Computed properties of Ni7Ag4 (C2/m)

This crystal was derived from Pt7Ag4 (C2/m) by replacing Pt by Ni.

r2SCAN: meta-GGA DFT (VASP), gave the structure
PBEsol: plane-wave DFT (VASP), relaxed for itself
SevenNet-l3i5: machine-learned potential, relaxed for itself

Computing times, on virtual CPUs of a shared Intel Xeon server
Method | k-points | One run
r2SCAN (VASP) | 12×5×12 | not given
PBEsol (VASP) | 12×5×12 | not given
SevenNet-l3i5 | n/a | 1.2 s on 1 CPU
PBEsol+DMFT (w2dynamics) | 14×6×14 | 33 min on 16 CPUs
One run is the wall time to compute the 11-atom cell from scratch, at fixed geometry with those k-points, plus any analysis of its bands, orbitals and charges, which differs between methods. DMFT's k-points and times are for primitive cells, which can have fewer atoms, and one run covers its bands and all the iterations of its loop.

The cell's proportions changed by 23% as it relaxed. r2SCAN tends to overstate a metal's moments. The density of states is a broadened average over interpolated bands, and can be 20% or more from the value at the Fermi level itself. The spins were started parallel, and another order may lie lower.

The crystal is monoclinic (C2/m). Its primitive cell in extended XYZ format, in Å:
11
Lattice="0 2.6585 0 -2.3674 0 6.2802 8.8563 -1.3292 -0.7613" pbc="T T T"
Ag 4.655 0 0.955
Ag 1.834 1.329 4.564
Ag 4.27 0 5.37
Ag 2.219 1.329 0.149
Ni 0 0 0
Ni -0.542 0 4.123
Ni 7.031 1.329 1.396
Ni 2.276 0 2.377
Ni 4.213 1.329 3.142
Ni 6.268 0 3.392
Ni 0.221 1.329 2.127

Property | Method and value
Formation energy (eV/atom) | r2SCAN gives 0.234, PBEsol gives 0.204, SevenNet-l3i5 gives 0.194
Spin moment per atom (μB) | r2SCAN gives 0.38, PBEsol gives 0.30
Volume per atom (Å³) | r2SCAN gives 13.01, PBEsol gives 12.68, SevenNet-l3i5 gives 13.57
Bulk modulus (GPa) | SevenNet-l3i5 gives 146
Density of states within 0.4 eV of E_F (states/eV per atom) | r2SCAN gives 1.00, PBEsol gives 1.34

It has no band gap in r2SCAN, and the states at the Fermi level are mainly Ni d. Dynamical mean-field theory (PBEsol+DMFT in w2dynamics; U = 8.5 eV and J = 0.93 eV on Ni d) describes the paramagnet at 600 K. Such results depend on U and J. The paramagnet is a Fermi liquid. It has a mass enhancement of 2.9 and no large unscreened d moment.

At 0 K, SevenNet-l3i5 finds no imaginary vibration in a supercell of 44 atoms. In r2SCAN it is unstable against its elements.